Relaxed structures: Li2PdO2

Films of Li2PdO2 with (010) faces were cut to different thicknesses. Each has the bulk's composition, and bare surfaces. The in-plane lattice was held at the bulk's, and all atoms relaxed.

The (010) surface of Li2PdO2 (Immm), 3.8 Å film, relaxed in PBEsol (VASP):
10
Lattice="9.0767 0 0 0 2.9878 0 0 0 14.8881" pbc="T T F"
Li 1.999 1.494 6.513
Li 7.077 1.494 6.513
O 3.172 0 6.582
O 5.905 0 6.582
Pd 4.538 1.494 6.588
Pd 0 0 8.3
O 1.367 1.494 8.307
O 7.71 1.494 8.307
Li 2.539 0 8.375
Li 6.538 0 8.375

The (010) surface of Li2PdO2 (Immm), 5.7 Å film, relaxed in PBEsol (VASP):
15
Lattice="9.0767 0 0 0 2.9878 0 0 0 16.7763" pbc="T T F"
O 3.158 0 6.484
O 5.918 0 6.484
Pd 4.538 1.494 6.463
Li 2.01 1.494 6.571
Li 7.067 1.494 6.571
Pd 0 0 8.388
Li 2.896 0 8.388
Li 6.18 0 8.388
O 1.368 1.494 8.388
O 7.709 1.494 8.388
Li 2.01 1.494 10.206
Li 7.067 1.494 10.206
O 3.158 0 10.292
O 5.918 0 10.292
Pd 4.538 1.494 10.314

The (010) surface of Li2PdO2 (Immm), 7.6 Å film, relaxed in PBEsol (VASP):
20
Lattice="9.0767 0 0 0 2.9878 0 0 0 18.6644" pbc="T T F"
O 3.164 0 6.517
O 5.913 0 6.517
Li 2.015 1.494 6.548
Pd 4.538 1.494 6.505
Li 7.061 1.494 6.548
Pd 0 0 8.336
O 1.368 1.494 8.347
O 7.708 1.494 8.347
Li 2.813 0 8.41
Li 6.263 0 8.41
O 3.17 0 10.318
O 5.907 0 10.318
Li 1.725 1.494 10.255
Pd 4.538 1.494 10.328
Li 7.352 1.494 10.255
Li 2.523 0 12.116
Li 6.554 0 12.116
O 1.374 1.494 12.147
O 7.702 1.494 12.147
Pd 0 0 12.159
